Relaxed structures: LaAuOS

One point defect at a time was put into LaAuOS: O vacancy; La vacancy; Au vacancy. The perfect cell has 32 atoms. Its lattice was held, and the atoms relaxed.

LaAuOS (Cmme), relaxed in r2SCAN:
{"group": "Cmme", "cell": {"a": 5.857, "b": 5.87, "c": 9.091}, "sites": [["Au", "4e", 0.25, 0.25, 0], ["La", "4g", 0, 0.25, 0.6322], ["O", "4b", 0.25, 0, 0.5], ["S", "4g", 0, 0.25, 0.205]]}

LaAuOS (Cmme), relaxed in r2SCAN+D4:
{"group": "Cmme", "cell": {"a": 5.84, "b": 5.845, "c": 9.045}, "sites": [["Au", "4e", 0.25, 0.25, 0], ["La", "4g", 0, 0.25, 0.6328], ["O", "4b", 0.25, 0, 0.5], ["S", "4g", 0, 0.25, 0.2059]]}

A neutral O vacancy in LaAuOS (Cmme), 32-atom cell, spin-polarized, relaxed in r2SCAN:
{"group": "F222", "cell": {"a": 11.715, "b": 11.74, "c": 18.183}, "sites": [["Au", "8i", 0.25, 0.1234, 0.75], ["Au", "8i", 0.25, 0.1278, 0.25], ["Au", "16k", 0.0016, 0.125, 0.2517], ["La", "16k", 0.1261, 0.1257, 0.0659], ["La", "16k", 0.129, 0.1298, 0.5708], ["O", "4a", 0, 0, 0], ["O", "8e", 0.2449, 0, 0.5], ["O", "8f", 0, 0.246, 0.5], ["O", "8h", 0.25, 0.25, 0.5021], ["S", "16k", 0.1216, 0.1202, 0.3574], ["S", "16k", 0.1236, 0.1242, 0.8522]]}

A neutral O vacancy in LaAuOS (Cmme), 32-atom cell, spin-polarized, relaxed in PBEsol:
{"group": "F222", "cell": {"a": 11.59, "b": 11.59, "c": 17.924}, "sites": [["Au", "8j", 0.1242, 0.25, 0.75], ["Au", "8j", 0.1263, 0.25, 0.25], ["Au", "16k", 0.125, 0.0013, 0.249], ["La", "16k", 0.1258, 0.1258, 0.4331], ["La", "16k", 0.1301, 0.1297, 0.9282], ["O", "4b", 0, 0, 0.5], ["O", "8e", 0.2447, 0, 0], ["O", "8f", 0, 0.2445, 0], ["O", "8h", 0.25, 0.25, 0.5015], ["S", "16k", 0.1202, 0.1226, 0.1429], ["S", "16k", 0.1245, 0.124, 0.6464]]}

A neutral O vacancy in LaAuOS (Cmme), 32-atom cell, spin-polarized, relaxed in r2SCAN+D4:
{"group": "F222", "cell": {"a": 11.68, "b": 11.691, "c": 18.09}, "sites": [["Au", "8i", 0.25, 0.1234, 0.75], ["Au", "8i", 0.25, 0.1278, 0.25], ["Au", "16k", 0.0017, 0.125, 0.2516], ["La", "16k", 0.126, 0.1257, 0.0663], ["La", "16k", 0.1289, 0.1297, 0.571], ["O", "4a", 0, 0, 0], ["O", "8e", 0.2448, 0, 0.5], ["O", "8f", 0, 0.2458, 0.5], ["O", "8h", 0.25, 0.25, 0.502], ["S", "16k", 0.1215, 0.1201, 0.3579], ["S", "16k", 0.1235, 0.124, 0.8526]]}

A neutral La vacancy in LaAuOS (Cmme), 32-atom cell, relaxed in r2SCAN:
{"group": "Fmm2", "cell": {"a": 11.715, "b": 11.74, "c": 18.183}, "sites": [["Au", "8d", 0.1231, 0, 0.6262], ["Au", "8d", 0.1253, 0, 0.1248], ["Au", "16e", 0.1249, 0.247, 0.1261], ["La", "4a", 0, 0, 0.3076], ["La", "8b", 0.25, 0.25, 0.3105], ["La", "8c", 0, 0.2459, 0.9347], ["La", "8d", 0.2461, 0, 0.9347], ["O", "16e", 0.1224, 0.1221, 0.3711], ["O", "16e", 0.1383, 0.1385, 0.8831], ["S", "4a", 0, 0, 0.0235], ["S", "4a", 0, 0, 0.5244], ["S", "8b", 0.25, 0.25, 0.0264], ["S", "8c", 0, 0.2453, 0.2257], ["S", "8d", 0.2492, 0, 0.7247]]}

A neutral La vacancy in LaAuOS (Cmme), 32-atom cell, relaxed in PBEsol:
{"group": "Fmm2", "cell": {"a": 11.59, "b": 11.59, "c": 17.924}, "sites": [["Au", "8c", 0, 0.1235, 0.6242], ["Au", "8c", 0, 0.1249, 0.1253], ["Au", "16e", 0.2477, 0.1249, 0.124], ["La", "4a", 0, 0, 0.9438], ["La", "8b", 0.25, 0.25, 0.4404], ["La", "8c", 0, 0.2471, 0.3138], ["La", "8d", 0.2462, 0, 0.314], ["O", "16e", 0.1222, 0.1223, 0.8788], ["O", "16e", 0.1379, 0.1381, 0.367], ["S", "4a", 0, 0, 0.2282], ["S", "4a", 0, 0, 0.7272], ["S", "8b", 0.25, 0.25, 0.2254], ["S", "8c", 0, 0.2494, 0.5239], ["S", "8d", 0.2465, 0, 0.0228]]}

A neutral La vacancy in LaAuOS (Cmme), 32-atom cell, relaxed in r2SCAN+D4:
{"group": "Fmm2", "cell": {"a": 11.68, "b": 11.691, "c": 18.09}, "sites": [["Au", "8d", 0.1231, 0, 0.6262], ["Au", "8d", 0.1252, 0, 0.125], ["Au", "16e", 0.1249, 0.2473, 0.1261], ["La", "4a", 0, 0, 0.3073], ["La", "8b", 0.25, 0.25, 0.31], ["La", "8c", 0, 0.2457, 0.935], ["La", "8d", 0.2462, 0, 0.9351], ["O", "16e", 0.1224, 0.1222, 0.3711], ["O", "16e", 0.138, 0.1381, 0.8827], ["S", "4a", 0, 0, 0.0231], ["S", "4a", 0, 0, 0.5239], ["S", "8b", 0.25, 0.25, 0.0258], ["S", "8c", 0, 0.2467, 0.2263], ["S", "8d", 0.249, 0, 0.7254]]}

A neutral Au vacancy in LaAuOS (Cmme), 32-atom cell, relaxed in r2SCAN:
{"group": "C2/m", "cell": {"a": 11.715, "b": 11.74, "c": 10.815, "beta": 122.79}, "sites": [["Au", "2b", 0, 0.5, 0], ["Au", "4e", 0.25, 0.25, 0], ["Au", "4g", 0, 0.243, 0], ["Au", "4i", 0.2388, 0, 0.9958], ["La", "4i", 0.1877, 0, 0.6337], ["La", "4i", 0.1927, 0.5, 0.6302], ["La", "8j", 0.0587, 0.2484, 0.3677], ["O", "4h", 0, 0.1271, 0.5], ["O", "4h", 0, 0.3748, 0.5], ["O", "8j", 0.2489, 0.3746, 0.4965], ["S", "4i", 0.0216, 0, 0.7864], ["S", "4i", 0.0315, 0.5, 0.8028], ["S", "8j", 0.2254, 0.2452, 0.2025]]}

A neutral Au vacancy in LaAuOS (Cmme), 32-atom cell, relaxed in PBEsol:
{"group": "C2/m", "cell": {"a": 11.59, "b": 11.59, "c": 10.672, "beta": 122.89}, "sites": [["Au", "2b", 0, 0.5, 0], ["Au", "4e", 0.25, 0.25, 0], ["Au", "4g", 0, 0.2451, 0], ["Au", "4i", 0.243, 0, 0.0039], ["La", "4i", 0.0532, 0.5, 0.3646], ["La", "4i", 0.0615, 0, 0.368], ["La", "8j", 0.1919, 0.2516, 0.6341], ["O", "4h", 0, 0.1252, 0.5], ["O", "4h", 0, 0.3731, 0.5], ["O", "8j", 0.2477, 0.3747, 0.4967], ["S", "4i", 0.23, 0.5, 0.1998], ["S", "4i", 0.2342, 0, 0.2143], ["S", "8j", 0.0215, 0.2458, 0.795]]}

A neutral Au vacancy in LaAuOS (Cmme), 32-atom cell, relaxed in r2SCAN+D4:
{"group": "C2/m", "cell": {"a": 11.68, "b": 11.691, "c": 10.767, "beta": 122.85}, "sites": [["Au", "2b", 0, 0.5, 0], ["Au", "4e", 0.25, 0.25, 0], ["Au", "4g", 0, 0.2426, 0], ["Au", "4i", 0.2384, 0, 0.9968], ["La", "4i", 0.1882, 0, 0.6345], ["La", "4i", 0.1931, 0.5, 0.6311], ["La", "8j", 0.0583, 0.2485, 0.3669], ["O", "4h", 0, 0.1269, 0.5], ["O", "4h", 0, 0.3748, 0.5], ["O", "8j", 0.2489, 0.3747, 0.4965], ["S", "4i", 0.0204, 0, 0.7873], ["S", "4i", 0.0309, 0.5, 0.8017], ["S", "8j", 0.2259, 0.2456, 0.2035]]}
